Computed properties of Ag2FBr (P4/mmm)

Ag2FBr was built from Tl2ClBr (R-3m; itself made from NaCl by substitution) by rearranging the Cl and Br atoms into a pattern of space group P4/mmm, then replacing Cl by F, then replacing Tl by Ag.

How was it computed?
We optimised the atoms and lattice with plane-wave PBEsol in ABINIT, keeping the symmetry. For comparison we relaxed it with the machine-learned potential PET-MAD-S 1.6.

Computing times, on virtual CPUs of a shared server
Method | k-points | One run
PBEsol (ABINIT) | 6×6×5 | 2 min on 8 CPUs
PET-MAD-S 1.6 | n/a | under 1 s on 1 CPU
One run is the wall time to compute the 4-atom cell from scratch, at fixed geometry with those k-points, plus any analysis of its bands, orbitals and charges, which differs between methods.

A machine-learned potential finds that this structure, once disturbed, distorts and gains at least 52 meV per atom. The formation energy's elemental references include the Br2 molecule.

Where are the atoms?
data_Ag2FBr
_symmetry_space_group_name_H-M 'P4/mmm'
_symmetry_Int_Tables_number 123
_cell_length_a 3.838
_cell_length_b 3.838
_cell_length_c 5.15
_cell_angle_alpha 90
_cell_angle_beta 90
_cell_angle_gamma 90
loop_
_atom_site_label
_atom_site_fract_x
_atom_site_fract_y
_atom_site_fract_z
F1 0 0 0
Br1 0.5 0.5 0.5
Ag1 0 0 0.5
Ag2 0.5 0.5 0

What does the calculation predict?
Method | Formation energy (eV/atom) | Volume per atom (Å³)
PBEsol | −0.584 | 18.96
PET-MAD-S 1.6 | −0.772 | 19.85

It has no band gap in PBEsol. mBJ in the program VASP has no result, as it failed a test of convergence.

What is known of its stability?
At 0 K, PET-MAD-S 1.6 finds it unstable, with imaginary vibration at the zone centre (down to 61i cm⁻¹).